Relaxed structures: Ga7Te10

One point defect at a time was put into Ga7Te10: Ga vacancy (site 1 of 3); Te vacancy (site 3 of 5); Te vacancy (site 5 of 5). The perfect cell has 34 atoms. Its lattice was held, and the atoms relaxed.

Ga7Te10 (R32), relaxed in PBE (GPAW):
{"group": "R32", "cell": {"a": 14.712, "c": 18.159}, "sites": [["Ga", "6c", 0, 0, 0.4303], ["Ga", "18f", 0.0075, 0.4158, 0.2494], ["Ga", "18f", 0.0757, 0.1919, 0.7709], ["Te", "6c", 0, 0, 0.1665], ["Te", "9d", 0, 0.1767, 0], ["Te", "9e", 0, 0.5833, 0.5], ["Te", "18f", 0.0313, 0.4679, 0.8934], ["Te", "18f", 0.0562, 0.8664, 0.6294]]}

A neutral Ga vacancy (site 1 of 3) in Ga7Te10 (R32), 34-atom cell, spin-polarized, relaxed in PBE (GPAW):
{"group": "R3", "cell": {"a": 14.712, "c": 18.159}, "sites": [["Ga", "3a", 0, 0, 0.3515], ["Ga", "9b", 0.0049, 0.4234, 0.2567], ["Ga", "9b", 0.0746, 0.1862, 0.7628], ["Ga", "9b", 0.0767, 0.3391, 0.0926], ["Ga", "9b", 0.2071, 0.4516, 0.9015], ["Te", "3a", 0, 0, 0.1987], ["Te", "3a", 0, 0, 0.8336], ["Te", "9b", 0.0122, 0.1808, 0.0033], ["Te", "9b", 0.0322, 0.4626, 0.9014], ["Te", "9b", 0.0586, 0.8862, 0.6233], ["Te", "9b", 0.083, 0.7484, 0.8207], ["Te", "9b", 0.1367, 0.3678, 0.4447], ["Te", "9b", 0.1913, 0.7255, 0.0418]]}

A neutral Te vacancy (site 3 of 5) in Ga7Te10 (R32), 34-atom cell, relaxed in PBE (GPAW):
{"group": "C2", "cell": {"a": 14.789, "b": 14.712, "c": 10.43, "beta": 90.42}, "sites": [["Ga", "4c", 0.0435, 0.3059, 0.8348], ["Ga", "4c", 0.0461, 0.7792, 0.3432], ["Ga", "4c", 0.0739, 0.503, 0.4327], ["Ga", "4c", 0.0985, 0.9759, 0.5563], ["Ga", "4c", 0.2183, 0.3709, 0.1158], ["Ga", "4c", 0.2413, 0.6509, 0.1575], ["Ga", "4c", 0.2469, 0.4139, 0.7392], ["Te", "2a", 0, 0.1816, 0], ["Te", "4c", 0.0685, 0.6186, 0.2312], ["Te", "4c", 0.0847, 0.912, 0.1875], ["Te", "4c", 0.1017, 0.3413, 0.3126], ["Te", "4c", 0.126, 0.7904, 0.576], ["Te", "4c", 0.1276, 0.4564, 0.9258], ["Te", "4c", 0.1566, 0.9992, 0.8228], ["Te", "4c", 0.1727, 0.2533, 0.6676], ["Te", "4c", 0.2146, 0.7077, 0.9203], ["Te", "4c", 0.2348, 0.5388, 0.5571]]}

A neutral Te vacancy (site 5 of 5) in Ga7Te10 (R32), 34-atom cell, relaxed in PBE (GPAW):
33
Lattice="7.3562 4.2471 6.0529 -7.3562 4.2471 6.0529 0 -8.4943 6.0529" pbc="T T T"
Te -0.017 -0.013 3.072
Ga 2.282 0.979 4.134
Ga -0.358 -2.465 4.215
Ga -2.037 1.412 4.194
Te -1.253 -6.198 5.992
Te 1.771 1.633 6.701
Te -2.436 0.698 6.772
Te 0.028 -2.596 6.872
Ga 4.23 0.943 7.522
Ga -2.153 -4.264 7.566
Ga -2.974 3.159 7.621
Ga -0.046 -0.069 7.799
Te 4.434 -1.742 7.88
Te -0.692 4.637 7.948
Te -6.127 0.095 9.045
Te 3.051 5.343 9.02
Te 3.173 -5.291 9.085
Te -0.839 -4.679 9.992
Te 4.328 1.67 10.104
Te -3.66 2.933 10.201
Ga 0.101 0.015 10.323
Ga 4.283 -1.031 10.47
Ga -1.267 4.161 10.567
Ga -2.637 -3.216 11.199
Te 1.878 -1.704 11.415
Te 0.634 2.461 11.383
Te -2.296 -0.644 11.467
Te -1.312 6.266 12.066
Te -4.778 -4.201 12.157
Ga 2.713 -0.8 13.869
Ga -0.229 2.496 13.955
Ga -1.791 -1.388 14.096
Te 0.312 0.085 15.034
